Relaxed structures: ZrSiC2

One point defect at a time was put into ZrSiC2: Si vacancy; Si-on-Zr antisite. The perfect cell has 28 atoms. Its lattice was held, and the atoms relaxed.

A neutral Si vacancy in ZrSiC2 (R3m), 28-atom cell, spin-polarized, relaxed in r2SCAN (VASP):
{"group": "R3", "cell": {"a": 8.754, "c": 16.903}, "sites": [["C", "3a", 0, 0, 0.1302], ["C", "3a", 0, 0, 0.6433], ["C", "9b", 0.0297, 0.6044, 0.4737], ["C", "9b", 0.04, 0.8082, 0.3225], ["C", "9b", 0.1346, 0.433, 0.1332], ["C", "9b", 0.1407, 0.4279, 0.654], ["Si", "9b", 0.0327, 0.808, 0.433], ["Si", "9b", 0.1425, 0.4341, 0.7642], ["Zr", "3a", 0, 0, 0.2637], ["Zr", "9b", 0.047, 0.8081, 0.9342], ["Zr", "9b", 0.1452, 0.4266, 0.2673]]}

A neutral Si-on-Zr antisite in ZrSiC2 (R3m), 28-atom cell, relaxed in r2SCAN (VASP):
{"group": "R3", "cell": {"a": 8.754, "c": 16.903}, "sites": [["C", "3a", 0, 0, 0.2909], ["C", "3a", 0, 0, 0.7949], ["C", "9b", 0.0414, 0.8248, 0.4594], ["C", "9b", 0.043, 0.8067, 0.9415], ["C", "9b", 0.1418, 0.4294, 0.2764], ["C", "9b", 0.1468, 0.4283, 0.799], ["Si", "3a", 0, 0, 0.4153], ["Si", "3a", 0, 0, 0.9077], ["Si", "9b", 0.0465, 0.8123, 0.5731], ["Si", "9b", 0.1432, 0.4271, 0.9117], ["Zr", "9b", 0.0522, 0.8109, 0.0763], ["Zr", "9b", 0.1411, 0.4242, 0.4097]]}

A neutral Si-on-Zr antisite in ZrSiC2 (R3m), 28-atom cell, relaxed in PBEsol (VASP):
{"group": "R3", "cell": {"a": 8.696, "c": 16.883}, "sites": [["C", "3a", 0, 0, 0.2048], ["C", "3a", 0, 0, 0.709], ["C", "9b", 0.046, 0.2374, 0.3903], ["C", "9b", 0.0514, 0.2385, 0.8675], ["C", "9b", 0.1399, 0.7099, 0.725], ["C", "9b", 0.1573, 0.708, 0.2073], ["Si", "3a", 0, 0, 0.0916], ["Si", "3a", 0, 0, 0.5859], ["Si", "9b", 0.0492, 0.2391, 0.7544], ["Si", "9b", 0.1452, 0.7131, 0.0933], ["Zr", "9b", 0.05, 0.242, 0.2575], ["Zr", "9b", 0.1445, 0.7183, 0.5908]]}
